Relaxed structures: Mg2Zn2S3Se

In strained Mg2Zn2S3Se, one Se atom in 4 was replaced by Cl, Br or Sb. All runs used one cell of 32 atoms, in which the atoms and the lattice normal to the strained plane relaxed.

Mg2Zn2S3Se (P3m1), under +1.6% of biaxial strain in the (0001) plane (on the ordered crystal's own axes), relaxed in PBEsol (VASP):
{"group": "P3m1", "cell": {"a": 4.007, "c": 12.699}, "sites": [["Mg", "1b", "1/3", "2/3", 0.7501], ["Mg", "1c", "2/3", "1/3", 0.0044], ["S", "1b", "1/3", "2/3", 0.0642], ["S", "1b", "1/3", "2/3", 0.5564], ["S", "1c", "2/3", "1/3", 0.8115], ["Se", "1c", "2/3", "1/3", 0.3112], ["Zn", "1b", "1/3", "2/3", 0.2474], ["Zn", "1c", "2/3", "1/3", 0.5048]]}

Cl substituting for Se in Mg2Zn2S3Se (P3m1), under +1.6% of biaxial strain in the (0001) plane (on the ordered crystal's own axes), 1 in 4, relaxed in PBEsol (VASP):
{"group": "P3m1", "cell": {"a": 8.014, "c": 12.777}, "sites": [["Cl", "1a", 0, 0, 0.3095], ["Mg", "1a", 0, 0, 0.0015], ["Mg", "1c", "2/3", "1/3", 0.75], ["Mg", "3d", 0.0007, 0.5003, 0.0028], ["Mg", "3d", 0.1673, 0.3346, 0.7483], ["S", "1a", 0, 0, 0.8098], ["S", "1c", "2/3", "1/3", 0.0622], ["S", "1c", "2/3", "1/3", 0.5575], ["S", "3d", 0.0005, 0.5003, 0.8113], ["S", "3d", 0.1659, 0.3319, 0.0647], ["S", "3d", 0.1671, 0.3341, 0.555], ["Se", "3d", 0.5018, 0.0036, 0.3127], ["Zn", "1a", 0, 0, 0.521], ["Zn", "1c", "2/3", "1/3", 0.2435], ["Zn", "3d", 0.1736, 0.3471, 0.2458], ["Zn", "3d", 0.5012, 0.0023, 0.5077]]}

Br substituting for Se in Mg2Zn2S3Se (P3m1), under +1.6% of biaxial strain in the (0001) plane (on the ordered crystal's own axes), 1 in 4, relaxed in PBEsol (VASP):
{"group": "P3m1", "cell": {"a": 8.014, "c": 12.835}, "sites": [["Br", "1a", 0, 0, 0.3098], ["Mg", "1a", 0, 0, 0.0017], ["Mg", "1c", "2/3", "1/3", 0.7489], ["Mg", "3d", 0.1675, 0.335, 0.7488], ["Mg", "3d", 0.5002, 0.0003, 0.0015], ["S", "1a", 0, 0, 0.8105], ["S", "1c", "2/3", "1/3", 0.0622], ["S", "1c", "2/3", "1/3", 0.5571], ["S", "3d", 0.1666, 0.3332, 0.0635], ["S", "3d", 0.1677, 0.3354, 0.5566], ["S", "3d", 0.5001, 0.0002, 0.8113], ["Se", "3d", 0.502, 0.0041, 0.3131], ["Zn", "1a", 0, 0, 0.5278], ["Zn", "1c", "2/3", "1/3", 0.2427], ["Zn", "3d", 0.1788, 0.3577, 0.2431], ["Zn", "3d", 0.5008, 0.0016, 0.5084]]}

Sb substituting for Se in Mg2Zn2S3Se (P3m1), under +1.6% of biaxial strain in the (0001) plane (on the ordered crystal's own axes), 1 in 4, spin-polarized, relaxed in PBEsol (VASP):
{"group": "P3m1", "cell": {"a": 8.014, "c": 12.866}, "sites": [["Mg", "1a", 0, 0, 0.0061], ["Mg", "1c", "2/3", "1/3", 0.7452], ["Mg", "3d", 0.1671, 0.3342, 0.7529], ["Mg", "3d", 0.5019, 0.0038, 0.0008], ["S", "1a", 0, 0, 0.8142], ["S", "1c", "2/3", "1/3", 0.067], ["S", "1c", "2/3", "1/3", 0.5536], ["S", "3d", 0.1689, 0.3378, 0.5621], ["S", "3d", 0.169, 0.338, 0.0596], ["S", "3d", 0.5018, 0.0036, 0.8113], ["Sb", "1a", 0, 0, 0.316], ["Se", "3d", 0.001, 0.5005, 0.3123], ["Zn", "1a", 0, 0, 0.5137], ["Zn", "1c", "2/3", "1/3", 0.2485], ["Zn", "3d", 0.0036, 0.5018, 0.5066], ["Zn", "3d", 0.172, 0.3441, 0.2396]]}
